Computed properties of Ru4GeC3 (R3m)

Ru4GeC3 was derived from Ru4GeSi3 (R3; itself made from RuSi by substitution) by replacing Si by C.

PBE: plane-wave DFT (VASP), gave the structure
SevenNet-l3i5: machine-learned potential, relaxed for itself

Computing times, on virtual CPUs of a shared server
Method | k-points | One run
PBE (VASP) | 8×8×8 | 1.9 min on 4 CPUs
r2SCAN (VASP) | 8×8×8 | 5.9 min on 4 CPUs
SevenNet-l3i5 | n/a | under 1 s on 1 CPU
One run is the wall time to compute the 8-atom cell from scratch, at fixed geometry with those k-points, plus any analysis of its bands, orbitals and charges, which differs between methods.

An atom moved by 1.0 Å as the cell relaxed, so its bonds may not be those that it was built with. The density of states is a broadened average over interpolated bands, and can be 20% or more from the value at the Fermi level itself. The formation energy's elemental references include diamond-cubic C.

Formation energy (eV/atom): PBE gives 0.467, SevenNet-l3i5 gives 0.352
Volume per atom (Å³): PBE gives 12.94, SevenNet-l3i5 gives 13.31
Bulk modulus (GPa): SevenNet-l3i5 gives 144
Density of states at E_F (states/eV per atom): PBE gives 0.70

It has no band gap in PBE, and the states at the Fermi level are mainly Ru d.

At 0 K, SevenNet-l3i5 finds no imaginary vibration in a supercell of 64 atoms. In PBE it is unstable against its elements.

data_Ru4GeC3
_symmetry_space_group_name_H-M 'R3m'
_symmetry_Int_Tables_number 160
_cell_length_a 6.194
_cell_length_b 6.194
_cell_length_c 9.35
_cell_angle_alpha 90
_cell_angle_beta 90
_cell_angle_gamma 120
loop_
_atom_site_label
_atom_site_fract_x
_atom_site_fract_y
_atom_site_fract_z
C1 0.1549 0.3099 0.084
Ge1 0 0 0.7008
Ru1 0.3181 0.159 0.1981
Ru2 0 0 0.4529